Relaxed structures from a DFT study of P on Si's site in Si (Fd-3m)

They can include metastable forms and reference structures, such as a clean host or a free molecule. Learned potentials proposed many of the starting structures, and made any amorphous part.

A periodic cell (PSi53, charge +1), relaxed in r2SCAN:
54
Lattice="8.1665 -8.1665 0 8.1665 0 8.1665 0 -8.1665 8.1665" pbc="T T T"
Si 7.492 -6.131 2.034
Si 4.766 -3.401 2.038
Si 2.036 -0.674 2.036
Si 8.824 -10.208 3.402
Si 6.125 -7.508 3.402
Si 3.402 -4.763 3.395
Si 7.485 -8.848 4.772
Si 4.769 -6.111 4.751
Si 10.21 -6.123 4.771
Si 2.053 -3.397 4.752
Si 7.477 -3.405 4.751
Si 4.761 -0.689 4.751
Si 8.832 -12.929 6.122
Si 6.122 -10.211 6.13
Si 11.566 -10.202 6.124
Si 3.405 -7.501 6.122
Si 8.848 -7.486 6.129
Si 6.131 -4.766 6.124
Si 7.492 -11.561 7.482
Si 4.773 -8.842 7.483
Si 10.208 -8.845 7.479
Si 2.048 -6.118 7.482
Si 7.489 -6.124 7.48
Si 12.924 -6.128 7.482
Si 4.765 -3.401 7.464
Si 10.205 -3.408 7.483
Si 7.481 -0.684 7.482
P 8.849 -15.651 8.835
Si 6.13 -12.934 8.829
Si 3.4 -10.202 8.83
Si 8.85 -10.202 8.847
Si 6.131 -7.482 8.847
Si 11.565 -7.487 8.847
Si 8.846 -4.767 8.848
Si 11.576 -12.924 8.87
Si 14.287 -10.212 8.87
Si 10.21 -11.556 10.203
Si 7.489 -8.844 10.199
Si 12.917 -8.849 10.204
Si 4.778 -6.123 10.204
Si 10.208 -6.125 10.2
Si 7.484 -3.415 10.204
Si 11.57 -15.629 11.568
Si 8.869 -12.931 11.567
Si 14.289 -12.927 11.579
Si 6.128 -10.204 11.561
Si 11.571 -10.211 11.579
Si 8.847 -7.485 11.563
Si 12.93 -11.569 12.931
Si 10.206 -8.843 12.916
Si 7.49 -6.126 12.916
Si 14.292 -15.635 14.288
Si 11.572 -12.927 14.296
Si 8.863 -10.207 14.289

A periodic cell (PSi53, charge -1), relaxed in r2SCAN:
54
Lattice="8.1665 -8.1665 0 8.1665 0 8.1665 0 -8.1665 8.1665" pbc="T T T"
Si 7.454 -6.104 2.004
Si 4.754 -3.412 2.045
Si 2.055 -0.715 2.004
Si 8.835 -10.213 3.411
Si 6.122 -7.495 3.409
Si 3.398 -4.769 3.424
Si 7.476 -8.857 4.755
Si 4.757 -6.129 4.768
Si 10.2 -6.131 4.756
Si 2.036 -3.411 4.769
Si 7.474 -3.412 4.768
Si 4.753 -0.693 4.768
Si 6.117 -10.213 6.138
Si 11.554 -10.211 6.143
Si 8.837 -7.495 6.131
Si 6.122 -4.777 6.143
Si 8.818 -12.946 6.153
Si 3.388 -7.514 6.151
Si 7.466 -11.574 7.483
Si 4.757 -8.867 7.484
Si 10.196 -8.852 7.489
Si 2.024 -6.141 7.496
Si 7.48 -6.136 7.49
Si 12.919 -6.121 7.484
Si 4.755 -3.41 7.481
Si 10.21 -3.414 7.484
Si 7.485 -0.684 7.494
P 8.836 -15.667 8.877
Si 6.104 -12.924 8.857
Si 11.558 -12.941 8.887
Si 3.406 -10.229 8.856
Si 8.83 -10.217 8.858
Si 14.285 -10.214 8.886
Si 6.115 -7.503 8.858
Si 11.562 -7.488 8.859
Si 8.845 -4.772 8.859
Si 10.196 -11.568 10.214
Si 7.472 -8.861 10.211
Si 12.915 -8.85 10.213
Si 4.763 -6.137 10.214
Si 10.205 -6.127 10.212
Si 7.481 -3.419 10.214
Si 11.555 -15.662 11.574
Si 8.838 -12.941 11.576
Si 14.283 -12.939 11.592
Si 6.11 -10.221 11.587
Si 11.561 -10.215 11.591
Si 8.838 -7.494 11.578
Si 12.923 -11.576 12.936
Si 10.199 -8.854 12.924
Si 7.479 -6.133 12.925
Si 14.29 -15.643 14.317
Si 11.56 -12.94 14.303
Si 8.857 -10.209 14.317

A periodic cell (PSi53, atomic moments summing to 0.2 μB), relaxed in r2SCAN:
54
Lattice="8.1665 -8.1665 0 8.1665 0 8.1665 0 -8.1665 8.1665" pbc="T T T"
Si 7.477 -6.114 2.011
Si 4.765 -3.401 2.031
Si 2.051 -0.69 2.011
Si 8.838 -10.205 3.4
Si 6.128 -7.495 3.4
Si 3.407 -4.759 3.402
Si 7.486 -8.847 4.755
Si 4.766 -6.116 4.754
Si 10.209 -6.123 4.755
Si 2.05 -3.401 4.755
Si 7.481 -3.401 4.754
Si 4.764 -0.686 4.754
Si 8.83 -12.932 6.133
Si 6.125 -10.207 6.127
Si 11.566 -10.202 6.127
Si 3.401 -7.503 6.133
Si 8.847 -7.485 6.124
Si 6.131 -4.766 6.127
Si 7.481 -11.564 7.478
Si 4.769 -8.852 7.478
Si 10.208 -8.844 7.479
Si 2.039 -6.126 7.484
Si 7.489 -6.124 7.479
Si 12.928 -6.117 7.479
Si 4.764 -3.402 7.467
Si 10.216 -3.404 7.479
Si 7.489 -0.678 7.482
Si 6.123 -12.925 8.843
Si 3.407 -10.209 8.843
Si 8.844 -10.206 8.846
Si 6.127 -7.488 8.846
Si 11.569 -7.482 8.847
Si 8.852 -4.763 8.847
P 8.846 -15.653 8.851
Si 11.57 -12.929 8.873
Si 14.291 -10.209 8.871
Si 10.206 -11.558 10.204
Si 7.485 -8.848 10.199
Si 12.921 -8.845 10.204
Si 4.775 -6.126 10.204
Si 10.213 -6.12 10.201
Si 7.488 -3.412 10.204
Si 11.568 -15.644 11.565
Si 8.855 -12.931 11.565
Si 14.291 -12.928 11.58
Si 6.123 -10.209 11.567
Si 11.571 -10.209 11.58
Si 8.848 -7.485 11.565
Si 12.93 -11.569 12.93
Si 10.207 -8.844 12.915
Si 7.489 -6.125 12.915
Si 14.296 -15.634 14.298
Si 11.569 -12.931 14.294
Si 8.866 -10.203 14.299

A periodic cell (PSi127, atomic moments summing to 0.2 μB), relaxed in r2SCAN:
128
Lattice="10.8887 -10.8887 0 10.8887 0 10.8887 0 -10.8887 10.8887" pbc="T T T"
Si 10.201 -8.837 2.027
Si 7.489 -6.128 2.039
Si 4.762 -3.399 2.039
Si 2.051 -0.69 2.027
Si 11.558 -12.926 3.398
Si 8.853 -10.219 3.397
Si 6.129 -7.485 3.403
Si 3.404 -4.76 3.403
Si 10.207 -11.571 4.766
Si 7.494 -8.842 4.756
Si 12.933 -8.844 4.765
Si 4.767 -6.122 4.759
Si 10.205 -6.133 4.756
Si 2.046 -3.395 4.756
Si 7.485 -3.404 4.759
Si 4.756 -0.684 4.756
Si 11.566 -15.652 6.129
Si 8.845 -12.933 6.13
Si 14.289 -12.927 6.126
Si 6.126 -10.213 6.129
Si 11.569 -10.208 6.127
Si 3.406 -7.483 6.127
Si 8.85 -7.488 6.126
Si 6.125 -4.764 6.126
Si 10.207 -14.29 7.488
Si 7.488 -11.571 7.489
Si 12.931 -11.57 7.486
Si 4.756 -8.843 7.492
Si 10.208 -8.846 7.486
Si 15.651 -8.845 7.488
Si 2.046 -6.133 7.492
Si 7.488 -6.126 7.481
Si 12.932 -6.127 7.488
Si 4.764 -3.401 7.481
Si 10.205 -3.394 7.492
Si 7.494 -0.684 7.492
Si 14.292 -15.652 8.848
Si 17.014 -12.93 8.848
Si 6.126 -7.486 8.849
Si 8.848 -4.763 8.848
Si 11.551 -18.383 8.86
Si 8.842 -15.65 8.851
Si 6.128 -12.936 8.851
Si 11.569 -12.929 8.851
Si 3.395 -10.227 8.86
Si 8.849 -10.209 8.851
Si 14.291 -10.207 8.851
Si 11.57 -7.487 8.851
Si 10.203 -17.007 10.206
Si 7.486 -14.292 10.21
Si 12.931 -14.291 10.206
Si 4.771 -11.574 10.206
Si 10.208 -11.57 10.21
Si 15.653 -11.569 10.206
Si 2.034 -8.854 10.217
Si 7.486 -8.847 10.206
Si 12.932 -8.845 10.209
Si 18.369 -8.841 10.206
Si 4.758 -6.131 10.203
Si 10.209 -6.125 10.205
Si 15.653 -6.125 10.21
Si 7.493 -3.396 10.203
Si 12.936 -3.408 10.206
Si 10.215 -0.675 10.215
P 11.568 -21.099 11.579
Si 8.845 -18.371 11.559
Si 14.285 -18.381 11.592
Si 6.124 -15.654 11.574
Si 17.013 -15.653 11.578
Si 11.566 -15.65 11.571
Si 3.406 -12.932 11.558
Si 8.846 -12.931 11.573
Si 14.29 -12.928 11.57
Si 19.742 -12.925 11.592
Si 6.128 -10.212 11.571
Si 11.57 -10.208 11.572
Si 17.01 -10.205 11.571
Si 8.85 -7.488 11.57
Si 14.293 -7.485 11.573
Si 11.573 -4.767 11.571
Si 12.93 -17.006 12.931
Si 10.205 -14.291 12.931
Si 15.649 -14.288 12.93
Si 7.487 -11.572 12.931
Si 12.931 -11.569 12.931
Si 18.367 -11.568 12.93
Si 4.772 -8.848 12.931
Si 10.208 -8.847 12.931
Si 15.652 -8.843 12.931
Si 7.489 -6.129 12.93
Si 12.934 -6.125 12.931
Si 10.21 -3.411 12.931
Si 14.286 -21.086 14.285
Si 11.581 -18.378 14.286
Si 17.015 -18.373 14.298
Si 8.846 -15.656 14.292
Si 14.293 -15.651 14.298
Si 19.734 -15.655 14.298
Si 6.121 -12.931 14.292
Si 11.568 -12.93 14.294
Si 17.012 -12.932 14.297
Si 8.848 -10.21 14.294
Si 14.291 -10.207 14.294
Si 11.571 -7.487 14.294
Si 15.653 -17.013 15.654
Si 12.929 -14.289 15.652
Si 18.374 -14.292 15.654
Si 10.206 -11.572 15.653
Si 15.65 -11.569 15.652
Si 7.488 -8.848 15.652
Si 12.934 -8.844 15.654
Si 10.209 -6.128 15.652
Si 17.012 -21.094 17.018
Si 14.294 -18.372 17.018
Si 19.734 -18.373 17.017
Si 11.572 -15.654 17.018
Si 17.013 -15.653 17.02
Si 8.846 -12.932 17.017
Si 14.293 -12.933 17.017
Si 11.569 -10.209 17.012
Si 18.375 -17.014 18.376
Si 15.652 -14.291 18.376
Si 12.931 -11.57 18.367
Si 10.208 -8.846 18.367
Si 19.744 -21.079 19.748
Si 17.01 -18.37 19.739
Si 14.296 -15.656 19.739
Si 11.588 -12.922 19.748

A periodic cell (PSi127, charge +1), relaxed in r2SCAN:
128
Lattice="10.8887 -10.8887 0 10.8887 0 10.8887 0 -10.8887 10.8887" pbc="T T T"
Si 10.211 -8.849 2.038
Si 2.04 -0.679 2.038
Si 7.488 -6.128 2.052
Si 4.762 -3.402 2.052
Si 11.553 -12.928 3.401
Si 8.85 -10.225 3.401
Si 6.12 -7.49 3.4
Si 3.4 -4.769 3.401
Si 10.206 -11.571 4.774
Si 7.49 -8.84 4.76
Si 12.933 -8.845 4.774
Si 4.766 -6.124 4.765
Si 10.199 -6.129 4.761
Si 2.05 -3.4 4.761
Si 7.485 -3.405 4.765
Si 4.761 -0.69 4.761
Si 11.568 -15.653 6.125
Si 8.843 -12.935 6.129
Si 14.288 -12.928 6.129
Si 6.125 -10.21 6.125
Si 11.57 -10.208 6.127
Si 3.401 -7.489 6.12
Si 8.85 -7.489 6.129
Si 6.125 -4.764 6.126
Si 10.21 -14.292 7.487
Si 7.486 -11.568 7.487
Si 12.928 -11.568 7.49
Si 4.761 -8.839 7.489
Si 10.21 -8.85 7.49
Si 15.653 -8.849 7.487
Si 2.051 -6.128 7.489
Si 7.486 -6.125 7.486
Si 12.929 -6.125 7.487
Si 4.764 -3.404 7.486
Si 10.199 -3.401 7.488
Si 7.489 -0.691 7.489
Si 11.554 -18.376 8.849
Si 8.843 -15.65 8.844
Si 14.289 -15.649 8.85
Si 6.128 -12.934 8.845
Si 11.568 -12.93 8.848
Si 17.009 -12.928 8.85
Si 3.402 -10.223 8.849
Si 8.848 -10.21 8.849
Si 14.291 -10.207 8.848
Si 6.129 -7.489 8.85
Si 11.571 -7.487 8.848
Si 8.85 -4.769 8.85
Si 10.207 -17.005 10.208
Si 7.487 -14.291 10.211
Si 12.929 -14.288 10.211
Si 4.773 -11.57 10.208
Si 10.21 -11.568 10.21
Si 15.648 -11.569 10.211
Si 2.035 -8.855 10.213
Si 7.49 -8.848 10.211
Si 12.929 -8.849 10.21
Si 18.365 -8.846 10.207
Si 4.76 -6.129 10.2
Si 10.21 -6.129 10.21
Si 15.651 -6.126 10.211
Si 7.49 -3.399 10.2
Si 12.932 -3.412 10.208
Si 10.214 -0.675 10.211
P 11.568 -21.098 11.575
Si 8.847 -18.375 11.553
Si 14.288 -18.378 11.584
Si 6.125 -15.653 11.567
Si 11.571 -15.652 11.57
Si 17.014 -15.653 11.57
Si 3.403 -12.931 11.554
Si 8.848 -12.929 11.569
Si 14.291 -12.931 11.573
Si 19.739 -12.927 11.584
Si 6.127 -10.207 11.57
Si 11.569 -10.208 11.57
Si 17.012 -10.21 11.569
Si 8.847 -7.486 11.572
Si 14.29 -7.487 11.569
Si 11.567 -4.766 11.569
Si 12.933 -17.007 12.933
Si 10.211 -14.289 12.928
Si 15.653 -14.293 12.93
Si 7.489 -11.567 12.929
Si 12.93 -11.569 12.93
Si 18.367 -11.572 12.933
Si 15.65 -8.851 12.928
Si 4.771 -8.845 12.933
Si 10.209 -8.848 12.93
Si 7.485 -6.125 12.93
Si 12.927 -6.128 12.928
Si 10.206 -3.411 12.933
Si 14.29 -21.081 14.291
Si 11.586 -18.376 14.291
Si 17.016 -18.372 14.296
Si 14.295 -15.65 14.297
Si 19.732 -15.656 14.296
Si 8.85 -15.648 14.289
Si 6.13 -12.928 14.289
Si 11.571 -12.93 14.291
Si 17.011 -12.934 14.296
Si 8.848 -10.206 14.291
Si 14.291 -10.21 14.292
Si 11.568 -7.486 14.292
Si 10.211 -11.567 15.649
Si 12.929 -8.85 15.65
Si 15.654 -17.013 15.655
Si 12.929 -14.291 15.654
Si 18.374 -14.293 15.654
Si 15.652 -11.569 15.654
Si 7.487 -8.849 15.653
Si 10.209 -6.126 15.654
Si 17.014 -21.096 17.014
Si 14.296 -18.371 17.018
Si 19.733 -18.372 17.013
Si 11.571 -15.653 17.013
Si 17.013 -15.653 17.015
Si 8.85 -12.928 17.008
Si 14.294 -12.933 17.013
Si 11.569 -10.208 17.012
Si 18.374 -17.013 18.375
Si 15.653 -14.292 18.375
Si 12.931 -11.57 18.368
Si 10.208 -8.847 18.368
Si 19.736 -21.081 19.737
Si 17.01 -18.371 19.733
Si 14.295 -15.656 19.733
Si 11.585 -12.931 19.737

A periodic cell (PSi53, charge +1), relaxed in HSE06:
54
Lattice="8.1665 -8.1665 0 8.1665 0 8.1665 0 -8.1665 8.1665" pbc="T T T"
Si 7.492 -6.131 2.034
Si 4.766 -3.401 2.038
Si 2.036 -0.674 2.036
Si 8.824 -10.208 3.402
Si 6.125 -7.508 3.402
Si 3.402 -4.763 3.395
Si 7.485 -8.848 4.772
Si 4.769 -6.111 4.751
Si 10.21 -6.123 4.771
Si 2.053 -3.397 4.752
Si 7.477 -3.405 4.751
Si 4.761 -0.689 4.751
Si 8.832 -12.929 6.122
Si 6.122 -10.211 6.13
Si 11.566 -10.202 6.124
Si 3.405 -7.501 6.122
Si 8.848 -7.486 6.129
Si 6.131 -4.766 6.124
Si 7.492 -11.561 7.482
Si 4.773 -8.842 7.483
Si 10.208 -8.845 7.479
Si 2.048 -6.118 7.482
Si 7.489 -6.124 7.48
Si 12.924 -6.128 7.482
Si 4.765 -3.401 7.464
Si 10.205 -3.408 7.483
Si 7.481 -0.684 7.482
P 8.849 -15.651 8.835
Si 6.13 -12.934 8.829
Si 3.4 -10.202 8.83
Si 8.85 -10.202 8.847
Si 6.131 -7.482 8.847
Si 11.565 -7.487 8.847
Si 8.846 -4.767 8.848
Si 11.576 -12.924 8.87
Si 14.287 -10.212 8.87
Si 10.21 -11.556 10.203
Si 7.489 -8.844 10.199
Si 12.917 -8.849 10.204
Si 4.778 -6.123 10.204
Si 10.208 -6.125 10.2
Si 7.484 -3.415 10.204
Si 11.57 -15.629 11.568
Si 8.869 -12.931 11.567
Si 14.289 -12.927 11.579
Si 6.128 -10.204 11.561
Si 11.571 -10.211 11.579
Si 8.847 -7.485 11.563
Si 12.93 -11.569 12.931
Si 10.206 -8.843 12.916
Si 7.49 -6.126 12.916
Si 14.292 -15.635 14.288
Si 11.572 -12.927 14.296
Si 8.863 -10.207 14.289

A periodic cell (PSi53, net moment 1 μB), relaxed in HSE06:
54
Lattice="8.1665 -8.1665 0 8.1665 0 8.1665 0 -8.1665 8.1665" pbc="T T T"
Si 7.467 -6.102 2.001
Si 4.765 -3.401 2.032
Si 2.062 -0.7 2.001
Si 8.842 -10.2 3.397
Si 6.133 -7.49 3.396
Si 3.408 -4.759 3.402
Si 7.483 -8.85 4.755
Si 4.767 -6.118 4.754
Si 10.211 -6.12 4.754
Si 2.048 -3.4 4.753
Si 7.482 -3.402 4.754
Si 4.763 -0.684 4.754
Si 8.832 -12.932 6.135
Si 6.124 -10.209 6.13
Si 11.566 -10.203 6.126
Si 3.401 -7.501 6.134
Si 8.847 -7.486 6.119
Si 6.13 -4.766 6.126
Si 7.48 -11.566 7.479
Si 4.767 -8.852 7.479
Si 10.207 -8.843 7.48
Si 2.03 -6.135 7.488
Si 7.49 -6.125 7.479
Si 12.93 -6.117 7.479
Si 4.765 -3.401 7.471
Si 10.216 -3.403 7.48
Si 7.498 -0.67 7.489
Si 6.116 -12.919 8.842
Si 3.414 -10.216 8.841
Si 8.844 -10.207 8.846
Si 6.125 -7.488 8.845
Si 11.571 -7.482 8.846
Si 8.851 -4.762 8.846
P 8.846 -15.653 8.867
Si 11.565 -12.934 8.867
Si 14.295 -10.204 8.869
Si 10.206 -11.562 10.204
Si 7.484 -8.848 10.2
Si 12.925 -8.843 10.205
Si 4.77 -6.126 10.204
Si 10.213 -6.119 10.201
Si 7.49 -3.408 10.205
Si 11.563 -15.648 11.562
Si 8.851 -12.935 11.562
Si 14.292 -12.93 11.577
Si 6.122 -10.21 11.568
Si 11.569 -10.207 11.577
Si 8.848 -7.484 11.564
Si 12.931 -11.568 12.928
Si 10.207 -8.843 12.92
Si 7.49 -6.126 12.92
Si 14.297 -15.637 14.302
Si 11.571 -12.929 14.295
Si 8.863 -10.203 14.301

A periodic cell (PSi53, charge -1), relaxed in HSE06:
54
Lattice="8.1665 -8.1665 0 8.1665 0 8.1665 0 -8.1665 8.1665" pbc="T T T"
Si 7.454 -6.104 2.004
Si 4.754 -3.412 2.045
Si 2.055 -0.715 2.004
Si 8.835 -10.213 3.411
Si 6.122 -7.495 3.409
Si 3.398 -4.769 3.424
Si 7.476 -8.857 4.755
Si 4.757 -6.129 4.768
Si 10.2 -6.131 4.756
Si 2.036 -3.411 4.769
Si 7.474 -3.412 4.768
Si 4.753 -0.693 4.768
Si 6.117 -10.213 6.138
Si 11.554 -10.211 6.143
Si 8.837 -7.495 6.131
Si 6.122 -4.777 6.143
Si 8.818 -12.946 6.153
Si 3.388 -7.514 6.151
Si 7.466 -11.574 7.483
Si 4.757 -8.867 7.484
Si 10.196 -8.852 7.489
Si 2.024 -6.141 7.496
Si 7.48 -6.136 7.49
Si 12.919 -6.121 7.484
Si 4.755 -3.41 7.481
Si 10.21 -3.414 7.484
Si 7.485 -0.684 7.494
P 8.836 -15.667 8.877
Si 6.104 -12.924 8.857
Si 11.558 -12.941 8.887
Si 3.406 -10.229 8.856
Si 8.83 -10.217 8.858
Si 14.285 -10.214 8.886
Si 6.115 -7.503 8.858
Si 11.562 -7.488 8.859
Si 8.845 -4.772 8.859
Si 10.196 -11.568 10.214
Si 7.472 -8.861 10.211
Si 12.915 -8.85 10.213
Si 4.763 -6.137 10.214
Si 10.205 -6.127 10.212
Si 7.481 -3.419 10.214
Si 11.555 -15.662 11.574
Si 8.838 -12.941 11.576
Si 14.283 -12.939 11.592
Si 6.11 -10.221 11.587
Si 11.561 -10.215 11.591
Si 8.838 -7.494 11.578
Si 12.923 -11.576 12.936
Si 10.199 -8.854 12.924
Si 7.479 -6.133 12.925
Si 14.29 -15.643 14.317
Si 11.56 -12.94 14.303
Si 8.857 -10.209 14.317

A periodic cell (PSi53, charge +1), relaxed in DD-RSH-CAM:
54
Lattice="8.1665 -8.1665 0 8.1665 0 8.1665 0 -8.1665 8.1665" pbc="T T T"
Si 7.492 -6.131 2.034
Si 4.766 -3.401 2.038
Si 2.036 -0.674 2.036
Si 8.824 -10.208 3.402
Si 6.125 -7.508 3.402
Si 3.402 -4.763 3.395
Si 7.485 -8.848 4.772
Si 4.769 -6.111 4.751
Si 10.21 -6.123 4.771
Si 2.053 -3.397 4.752
Si 7.477 -3.405 4.751
Si 4.761 -0.689 4.751
Si 8.832 -12.929 6.122
Si 6.122 -10.211 6.13
Si 11.566 -10.202 6.124
Si 3.405 -7.501 6.122
Si 8.848 -7.486 6.129
Si 6.131 -4.766 6.124
Si 7.492 -11.561 7.482
Si 4.773 -8.842 7.483
Si 10.208 -8.845 7.479
Si 2.048 -6.118 7.482
Si 7.489 -6.124 7.48
Si 12.924 -6.128 7.482
Si 4.765 -3.401 7.464
Si 10.205 -3.408 7.483
Si 7.481 -0.684 7.482
P 8.849 -15.651 8.835
Si 6.13 -12.934 8.829
Si 3.4 -10.202 8.83
Si 8.85 -10.202 8.847
Si 6.131 -7.482 8.847
Si 11.565 -7.487 8.847
Si 8.846 -4.767 8.848
Si 11.576 -12.924 8.87
Si 14.287 -10.212 8.87
Si 10.21 -11.556 10.203
Si 7.489 -8.844 10.199
Si 12.917 -8.849 10.204
Si 4.778 -6.123 10.204
Si 10.208 -6.125 10.2
Si 7.484 -3.415 10.204
Si 11.57 -15.629 11.568
Si 8.869 -12.931 11.567
Si 14.289 -12.927 11.579
Si 6.128 -10.204 11.561
Si 11.571 -10.211 11.579
Si 8.847 -7.485 11.563
Si 12.93 -11.569 12.931
Si 10.206 -8.843 12.916
Si 7.49 -6.126 12.916
Si 14.292 -15.635 14.288
Si 11.572 -12.927 14.296
Si 8.863 -10.207 14.289

A periodic cell (PSi53, net moment 1 μB), relaxed in DD-RSH-CAM:
54
Lattice="8.1665 -8.1665 0 8.1665 0 8.1665 0 -8.1665 8.1665" pbc="T T T"
Si 7.477 -6.114 2.011
Si 4.765 -3.401 2.031
Si 2.051 -0.69 2.011
Si 8.838 -10.205 3.4
Si 6.128 -7.495 3.4
Si 3.407 -4.759 3.402
Si 7.486 -8.847 4.755
Si 4.766 -6.116 4.754
Si 10.209 -6.123 4.755
Si 2.05 -3.401 4.755
Si 7.481 -3.401 4.754
Si 4.764 -0.686 4.754
Si 8.83 -12.932 6.133
Si 6.125 -10.207 6.127
Si 11.566 -10.202 6.127
Si 3.401 -7.503 6.133
Si 8.847 -7.485 6.124
Si 6.131 -4.766 6.127
Si 7.481 -11.564 7.478
Si 4.769 -8.852 7.478
Si 10.208 -8.844 7.479
Si 2.039 -6.126 7.484
Si 7.489 -6.124 7.479
Si 12.928 -6.117 7.479
Si 4.764 -3.402 7.467
Si 10.216 -3.404 7.479
Si 7.489 -0.678 7.482
Si 6.123 -12.925 8.843
Si 3.407 -10.209 8.843
Si 8.844 -10.206 8.846
Si 6.127 -7.488 8.846
Si 11.569 -7.482 8.847
Si 8.852 -4.763 8.847
P 8.846 -15.653 8.851
Si 11.57 -12.929 8.873
Si 14.291 -10.209 8.871
Si 10.206 -11.558 10.204
Si 7.485 -8.848 10.199
Si 12.921 -8.845 10.204
Si 4.775 -6.126 10.204
Si 10.213 -6.12 10.201
Si 7.488 -3.412 10.204
Si 11.568 -15.644 11.565
Si 8.855 -12.931 11.565
Si 14.291 -12.928 11.58
Si 6.123 -10.209 11.567
Si 11.571 -10.209 11.58
Si 8.848 -7.485 11.565
Si 12.93 -11.569 12.93
Si 10.207 -8.844 12.915
Si 7.489 -6.125 12.915
Si 14.296 -15.634 14.298
Si 11.569 -12.931 14.294
Si 8.866 -10.203 14.299

A periodic cell (PSi53, charge -1), relaxed in DD-RSH-CAM:
54
Lattice="8.1665 -8.1665 0 8.1665 0 8.1665 0 -8.1665 8.1665" pbc="T T T"
Si 7.454 -6.104 2.004
Si 4.754 -3.412 2.045
Si 2.055 -0.715 2.004
Si 8.835 -10.213 3.411
Si 6.122 -7.495 3.409
Si 3.398 -4.769 3.424
Si 7.476 -8.857 4.755
Si 4.757 -6.129 4.768
Si 10.2 -6.131 4.756
Si 2.036 -3.411 4.769
Si 7.474 -3.412 4.768
Si 4.753 -0.693 4.768
Si 6.117 -10.213 6.138
Si 11.554 -10.211 6.143
Si 8.837 -7.495 6.131
Si 6.122 -4.777 6.143
Si 8.818 -12.946 6.153
Si 3.388 -7.514 6.151
Si 7.466 -11.574 7.483
Si 4.757 -8.867 7.484
Si 10.196 -8.852 7.489
Si 2.024 -6.141 7.496
Si 7.48 -6.136 7.49
Si 12.919 -6.121 7.484
Si 4.755 -3.41 7.481
Si 10.21 -3.414 7.484
Si 7.485 -0.684 7.494
P 8.836 -15.667 8.877
Si 6.104 -12.924 8.857
Si 11.558 -12.941 8.887
Si 3.406 -10.229 8.856
Si 8.83 -10.217 8.858
Si 14.285 -10.214 8.886
Si 6.115 -7.503 8.858
Si 11.562 -7.488 8.859
Si 8.845 -4.772 8.859
Si 10.196 -11.568 10.214
Si 7.472 -8.861 10.211
Si 12.915 -8.85 10.213
Si 4.763 -6.137 10.214
Si 10.205 -6.127 10.212
Si 7.481 -3.419 10.214
Si 11.555 -15.662 11.574
Si 8.838 -12.941 11.576
Si 14.283 -12.939 11.592
Si 6.11 -10.221 11.587
Si 11.561 -10.215 11.591
Si 8.838 -7.494 11.578
Si 12.923 -11.576 12.936
Si 10.199 -8.854 12.924
Si 7.479 -6.133 12.925
Si 14.29 -15.643 14.317
Si 11.56 -12.94 14.303
Si 8.857 -10.209 14.317
